Relaxed structures: Cd2STe

Biaxial strain was applied to Cd2STe in the (010) plane. Positive strain is tensile. Indices refer to the conventional cell of the ordered crystal (Cm). The atoms and the rest of the lattice relaxed, so that the only stress is the imposed one.

Cd2STe (Cm), relaxed in r2SCAN (VASP):
{"group": "Cm", "cell": {"a": 28.806, "b": 4.4, "c": 7.603, "beta": 94.76}, "sites": [["Cd", "2a", 0.0019, 0, 0.9945], ["Cd", "2a", 0.1191, 0, 0.3488], ["Cd", "2a", 0.1246, 0.5, 0.8976], ["Cd", "2a", 0.2415, 0, 0.7702], ["Cd", "2a", 0.2521, 0.5, 0.2284], ["Cd", "2a", 0.3801, 0.5, 0.635], ["Cd", "2a", 0.389, 0, 0.121], ["Cd", "2a", 0.4921, 0, 0.5008], ["S", "2a", 0.0922, 0, 0.022], ["S", "2a", 0.2142, 0.5, 0.9106], ["S", "2a", 0.469, 0.5, 0.6618], ["S", "2a", 0.4772, 0, 0.1524], ["Te", "2a", 0.0897, 0.5, 0.5379], ["Te", "2a", 0.2168, 0, 0.4026], ["Te", "2a", 0.3406, 0, 0.7884], ["Te", "2a", 0.35, 0.5, 0.2781]]}

Cd2STe (Cm), relaxed in PBEsol (VASP):
{"group": "Cm", "cell": {"a": 28.547, "b": 4.358, "c": 7.532, "beta": 94.82}, "sites": [["Cd", "2a", 0.0079, 0.5, 0.4993], ["Cd", "2a", 0.1108, 0.5, 0.8784], ["Cd", "2a", 0.1199, 0, 0.365], ["Cd", "2a", 0.2481, 0, 0.7713], ["Cd", "2a", 0.2584, 0.5, 0.2287], ["Cd", "2a", 0.3754, 0, 0.1028], ["Cd", "2a", 0.3808, 0.5, 0.6521], ["Cd", "2a", 0.4983, 0.5, 0.0058], ["S", "2a", 0.0227, 0.5, 0.8475], ["S", "2a", 0.031, 0, 0.3387], ["S", "2a", 0.2859, 0, 0.0891], ["S", "2a", 0.408, 0.5, 0.9788], ["Te", "2a", 0.1502, 0, 0.7221], ["Te", "2a", 0.1594, 0.5, 0.2111], ["Te", "2a", 0.2832, 0.5, 0.5965], ["Te", "2a", 0.4102, 0, 0.4626]]}

Cd2STe (Cm), +1% biaxial strain in the (010) plane, relaxed in r2SCAN (VASP):
{"group": "Cm", "cell": {"a": 29.096, "b": 4.36, "c": 7.68, "beta": 94.77}, "sites": [["Cd", "2a", 0.002, 0, 0.9945], ["Cd", "2a", 0.1194, 0, 0.3471], ["Cd", "2a", 0.1248, 0.5, 0.8954], ["Cd", "2a", 0.2422, 0, 0.7685], ["Cd", "2a", 0.252, 0.5, 0.2268], ["Cd", "2a", 0.3805, 0.5, 0.6337], ["Cd", "2a", 0.3889, 0, 0.1209], ["Cd", "2a", 0.4926, 0, 0.5004], ["S", "2a", 0.0919, 0, 0.023], ["S", "2a", 0.214, 0.5, 0.9111], ["S", "2a", 0.4689, 0.5, 0.6631], ["S", "2a", 0.4766, 0, 0.1538], ["Te", "2a", 0.0895, 0.5, 0.5381], ["Te", "2a", 0.2165, 0, 0.4035], ["Te", "2a", 0.3408, 0, 0.7903], ["Te", "2a", 0.3494, 0.5, 0.28]]}

Cd2STe (Cm), +1% biaxial strain in the (010) plane, relaxed in PBEsol (VASP):
{"group": "Cm", "cell": {"a": 28.832, "b": 4.317, "c": 7.608, "beta": 94.82}, "sites": [["Cd", "2a", 0.0018, 0, 0.9943], ["Cd", "2a", 0.1195, 0, 0.3464], ["Cd", "2a", 0.1248, 0.5, 0.8952], ["Cd", "2a", 0.2422, 0, 0.7691], ["Cd", "2a", 0.2519, 0.5, 0.2267], ["Cd", "2a", 0.3806, 0.5, 0.6336], ["Cd", "2a", 0.389, 0, 0.1215], ["Cd", "2a", 0.4927, 0, 0.5004], ["S", "2a", 0.0918, 0, 0.0223], ["S", "2a", 0.214, 0.5, 0.9111], ["S", "2a", 0.4689, 0.5, 0.6628], ["S", "2a", 0.4767, 0, 0.1541], ["Te", "2a", 0.0896, 0.5, 0.5378], ["Te", "2a", 0.2165, 0, 0.4041], ["Te", "2a", 0.3407, 0, 0.7907], ["Te", "2a", 0.3492, 0.5, 0.2799]]}

Cd2STe (Cm), +2% biaxial strain in the (010) plane, relaxed in r2SCAN (VASP):
{"group": "Cm", "cell": {"a": 29.385, "b": 4.322, "c": 7.756, "beta": 94.77}, "sites": [["Cd", "2a", 0.0069, 0.5, 0.4998], ["Cd", "2a", 0.1113, 0.5, 0.8794], ["Cd", "2a", 0.1191, 0, 0.3677], ["Cd", "2a", 0.2481, 0, 0.7746], ["Cd", "2a", 0.2573, 0.5, 0.2332], ["Cd", "2a", 0.3749, 0, 0.1063], ["Cd", "2a", 0.3803, 0.5, 0.6543], ["Cd", "2a", 0.4979, 0.5, 0.0053], ["S", "2a", 0.0241, 0.5, 0.845], ["S", "2a", 0.0313, 0, 0.3358], ["S", "2a", 0.286, 0, 0.0885], ["S", "2a", 0.4083, 0.5, 0.976], ["Te", "2a", 0.1511, 0, 0.7184], ["Te", "2a", 0.159, 0.5, 0.2084], ["Te", "2a", 0.2838, 0.5, 0.5959], ["Te", "2a", 0.4106, 0, 0.4615]]}

Cd2STe (Cm), +2% biaxial strain in the (010) plane, relaxed in PBEsol (VASP):
{"group": "Cm", "cell": {"a": 29.118, "b": 4.278, "c": 7.683, "beta": 94.82}, "sites": [["Cd", "2a", 0.0069, 0.5, 0.4999], ["Cd", "2a", 0.1111, 0.5, 0.8791], ["Cd", "2a", 0.119, 0, 0.3679], ["Cd", "2a", 0.2482, 0, 0.7745], ["Cd", "2a", 0.2572, 0.5, 0.2324], ["Cd", "2a", 0.3749, 0, 0.1066], ["Cd", "2a", 0.3802, 0.5, 0.6551], ["Cd", "2a", 0.498, 0.5, 0.0056], ["S", "2a", 0.024, 0.5, 0.8446], ["S", "2a", 0.0312, 0, 0.3361], ["S", "2a", 0.286, 0, 0.0882], ["S", "2a", 0.4084, 0.5, 0.9766], ["Te", "2a", 0.1513, 0, 0.7185], ["Te", "2a", 0.1591, 0.5, 0.208], ["Te", "2a", 0.2838, 0.5, 0.595], ["Te", "2a", 0.4105, 0, 0.4618]]}

Cd2STe (Cm), +3% biaxial strain in the (010) plane, relaxed in r2SCAN (VASP):
{"group": "Cm", "cell": {"a": 29.673, "b": 4.287, "c": 7.832, "beta": 94.77}, "sites": [["Cd", "2a", 0.0022, 0, 0.9951], ["Cd", "2a", 0.12, 0, 0.3446], ["Cd", "2a", 0.1253, 0.5, 0.8922], ["Cd", "2a", 0.2432, 0, 0.7655], ["Cd", "2a", 0.2518, 0.5, 0.2241], ["Cd", "2a", 0.3812, 0.5, 0.6309], ["Cd", "2a", 0.3886, 0, 0.1201], ["Cd", "2a", 0.4935, 0, 0.5003], ["S", "2a", 0.0915, 0, 0.025], ["S", "2a", 0.2139, 0.5, 0.9119], ["S", "2a", 0.4686, 0.5, 0.6651], ["S", "2a", 0.4754, 0, 0.1561], ["Te", "2a", 0.0893, 0.5, 0.5388], ["Te", "2a", 0.2159, 0, 0.4048], ["Te", "2a", 0.3411, 0, 0.7927], ["Te", "2a", 0.3485, 0.5, 0.2829]]}

Cd2STe (Cm), +3% biaxial strain in the (010) plane, relaxed in PBEsol (VASP):
{"group": "Cm", "cell": {"a": 29.403, "b": 4.241, "c": 7.758, "beta": 94.82}, "sites": [["Cd", "2a", 0.002, 0, 0.9948], ["Cd", "2a", 0.1201, 0, 0.3436], ["Cd", "2a", 0.1253, 0.5, 0.8918], ["Cd", "2a", 0.2433, 0, 0.7662], ["Cd", "2a", 0.2517, 0.5, 0.2242], ["Cd", "2a", 0.3813, 0.5, 0.6306], ["Cd", "2a", 0.3888, 0, 0.1204], ["Cd", "2a", 0.4936, 0, 0.5001], ["S", "2a", 0.0914, 0, 0.0244], ["S", "2a", 0.2139, 0.5, 0.9122], ["S", "2a", 0.4686, 0.5, 0.6649], ["S", "2a", 0.4754, 0, 0.1566], ["Te", "2a", 0.0894, 0.5, 0.5385], ["Te", "2a", 0.2159, 0, 0.4057], ["Te", "2a", 0.3411, 0, 0.7932], ["Te", "2a", 0.3482, 0.5, 0.2828]]}

Cd2STe (Cm), +3% biaxial strain in the (010) plane, other dimensions held, relaxed in r2SCAN (VASP):
{"group": "Cm", "cell": {"a": 29.673, "b": 4.401, "c": 7.832, "beta": 94.77}, "sites": [["Cd", "2a", 0.0019, 0, 0.9962], ["Cd", "2a", 0.1197, 0, 0.3468], ["Cd", "2a", 0.125, 0.5, 0.8941], ["Cd", "2a", 0.2432, 0, 0.7679], ["Cd", "2a", 0.2513, 0.5, 0.2264], ["Cd", "2a", 0.381, 0.5, 0.6315], ["Cd", "2a", 0.388, 0, 0.1216], ["Cd", "2a", 0.4934, 0, 0.5012], ["S", "2a", 0.0919, 0, 0.0245], ["S", "2a", 0.2142, 0.5, 0.9109], ["S", "2a", 0.4689, 0.5, 0.6631], ["S", "2a", 0.4754, 0, 0.1543], ["Te", "2a", 0.0896, 0.5, 0.5373], ["Te", "2a", 0.2163, 0, 0.4039], ["Te", "2a", 0.3417, 0, 0.7899], ["Te", "2a", 0.3487, 0.5, 0.2805]]}

Cd2STe (Cm), +3% biaxial strain in the (010) plane, other dimensions held, relaxed in PBEsol (VASP):
{"group": "Cm", "cell": {"a": 29.403, "b": 4.358, "c": 7.758, "beta": 94.82}, "sites": [["Cd", "2a", 0.0018, 0, 0.9961], ["Cd", "2a", 0.1198, 0, 0.3461], ["Cd", "2a", 0.1249, 0.5, 0.8936], ["Cd", "2a", 0.2432, 0, 0.7686], ["Cd", "2a", 0.2511, 0.5, 0.2264], ["Cd", "2a", 0.381, 0.5, 0.6313], ["Cd", "2a", 0.3881, 0, 0.122], ["Cd", "2a", 0.4934, 0, 0.501], ["S", "2a", 0.0918, 0, 0.024], ["S", "2a", 0.2142, 0.5, 0.911], ["S", "2a", 0.4689, 0.5, 0.6629], ["S", "2a", 0.4754, 0, 0.1547], ["Te", "2a", 0.0898, 0.5, 0.5369], ["Te", "2a", 0.2163, 0, 0.4047], ["Te", "2a", 0.3417, 0, 0.7903], ["Te", "2a", 0.3485, 0.5, 0.2804]]}
